C44H34N2Se6 (P-1)

C44H34N2Se6 was built from C44H34N2O6 (P-1) by replacing O by Se.

rVV10: plane-wave DFT (our DFT code), gave the structure

Computing times, on virtual CPUs of a shared AMD EPYC server
Method | k-points | One run
rVV10 (our DFT code) | 4×2×2 | 70 s on 2 CPUs
rMGGAC (VASP) | 4×2×2 | not given
r2SCAN+D3(BJ) (GPAW) | 4×2×2 | not given
HSE06+D3(BJ) (our DFT code) | 3×1×1 | 82 s on 2 CPUs
One run is the wall time to compute the 86-atom cell from scratch, at fixed geometry with those k-points, plus any analysis of its bands, orbitals and charges, which differs between methods.

An atom moved by 1.5 Å as the cell relaxed, so its bonds may not be those that it was built with. The cell's proportions changed by 37% as it relaxed. The formation energy's elemental references include diamond-cubic C.

The crystal is triclinic (P-1). Its primitive cell in extended XYZ format, in Å:
86
Lattice="4.1785 -0.2227 0.2237 -0.4738 13.5558 1.1872 1.122 4.3636 16.0995" pbc="T T T"
H 0.032 13.713 5.391
H 4.795 3.984 12.119
H 1.474 13.245 4.472
H 3.353 4.452 13.038
H 0.84 0.933 2.651
H 3.987 16.764 14.86
H 2.94 1.962 3.609
H 1.887 15.735 13.901
H 2.153 14.742 6.348
H 2.673 2.954 11.162
H 0.725 3.221 3.856
H 4.102 14.476 13.655
H 0.549 2.473 5.46
H 4.278 15.224 12.051
H 2.797 3.53 6.092
H 2.03 14.167 11.418
H 2.727 4.438 4.547
H 2.1 13.259 12.963
H 4.402 4.703 10.132
H 0.424 12.993 7.378
H 3.25 6.47 11.235
H 1.577 11.227 6.276
H 0.21 8.387 4.174
H 4.617 9.31 13.336
H 2.651 8.234 2.849
H 2.176 9.462 14.661
H 4.685 12.116 16.699
H 0.142 5.581 0.811
H 2.043 13.941 15.369
H 2.784 3.756 2.141
H 2.678 16.065 16.538
H 2.149 1.631 0.973
H 0.731 12.144 2.737
H 4.096 5.553 14.773
C 0.839 14.098 4.753
C 3.987 3.598 12.758
C 2.134 1.621 4.275
C 2.693 16.076 13.235
C 1.282 2.816 4.715
C 3.545 14.881 12.796
C 2.135 3.933 5.32
C 2.692 13.764 12.191
C 0.98 4.829 7.322
C 3.846 12.868 10.188
C 4.379 5.63 8.185
C 0.448 12.067 9.325
C 4.053 5.554 9.552
C 0.774 12.143 7.958
C 3.347 6.561 10.162
C 1.48 11.136 7.348
C 2.842 7.702 9.487
C 1.984 9.995 8.023
C 2.791 9.004 7.339
C 2.036 8.693 10.171
C 3.19 7.84 8.093
C 1.636 9.857 9.417
C 3.966 6.793 7.47
C 0.861 10.904 10.04
C 4.349 6.91 6.109
C 0.478 10.786 11.402
C 0.891 6.066 5.214
C 3.935 11.63 12.297
C 3.268 9.105 5.974
C 1.559 8.592 11.537
C 4.02 8.083 5.417
C 0.806 9.614 12.094
C 3.752 10.092 3.06
C 1.075 7.605 14.45
C 3.348 8.934 2.388
C 1.478 8.763 15.123
C 3.849 8.673 1.111
C 0.978 9.024 16.4
C 1.645 14.171 16.358
C 3.181 3.526 1.153
C 2.007 15.352 17.015
C 2.82 2.345 0.495
C 0.424 11.24 2.213
C 4.403 6.457 15.297
N 1.31 4.985 5.978
N 3.517 12.712 11.532
Se 1.172 6.095 3.376
Se 3.655 11.601 14.135
Se 1.552 3.307 8.268
Se 3.275 14.39 9.242
Se 2.987 10.632 4.768
Se 1.84 7.065 12.742

At 0 K, rVV10 finds no imaginary vibration at the zone centre.

Formation energy (eV/atom): rVV10 gives −0.030
Volume per atom (Å³): rVV10 gives 10.28
Bulk modulus (GPa): rVV10 gives 13
Shear modulus (GPa): rVV10 gives 6

It has no band gap in rVV10. Local-orbital LDA in the program CP2K disagrees on the volume per atom, giving 9.55 Å³. The machine-learned potential SevenNet-0+D3(BJ) has no result, as it relaxes the crystal to another structure.